Crystal record: SrHfBi6 (P4/mmm)

The starting structure is that of LaIn3 (Pm-3m), with La replaced by equal parts of Sr and Hf and In replaced by Bi in one ordered arrangement.

How was it computed?
PBEsol: plane-wave DFT (VASP), gave the structure
PET-OMat-S: machine-learned potential, relaxed for itself
LAK: meta-GGA DFT (VASP), at the PBEsol geometry

Computing times, on virtual CPUs of a shared server
Method | k-points | One run
PBEsol (VASP) | 7×7×4 | 2.8 min on 2 CPUs
LAK (VASP) | 7×7×4 | 5.3 min on 4 CPUs
PET-OMat-S | n/a | under 1 s on 1 CPU
One run is the wall time to compute the 8-atom cell from scratch, at fixed geometry with those k-points, plus any analysis of its bands, orbitals and charges, which differs between methods.

A machine-learned potential finds that this structure, once disturbed, distorts and gains at least 14 meV per atom. The density of states is a broadened average over interpolated bands, and can be 20% or more from the value at the Fermi level itself.

What does the calculation predict?
Formation energy (eV/atom): PBEsol gives −0.193, PET-OMat-S gives −0.113
Volume per atom (Å³): PBEsol gives 29.23, PET-OMat-S gives 30.64
Bulk modulus (GPa): PET-OMat-S gives 48
Density of states within 0.4 eV of E_F (states/eV per atom): PBEsol gives 0.59, LAK gives 0.54

It has no band gap in PBEsol, and the states at the Fermi level are mainly Bi p and Hf d.

What is known of its stability?
At 0 K, PET-OMat-S finds it unstable, with imaginary vibration at the zone centre (down to 28i cm⁻¹).

Where are the atoms?
The crystal is tetragonal (P4/mmm). Its primitive cell in POSCAR format:
SrHfBi6
1.0
5.1574 0 0
0 5.1574 0
0 0 8.7902
Sr Hf Bi
1 1 6
Direct
0 0 0.5
0 0 0
0 0.5 0.2261
0.5 0.5 0
0.5 0 0.2261
0 0.5 0.7739
0.5 0.5 0.5
0.5 0 0.7739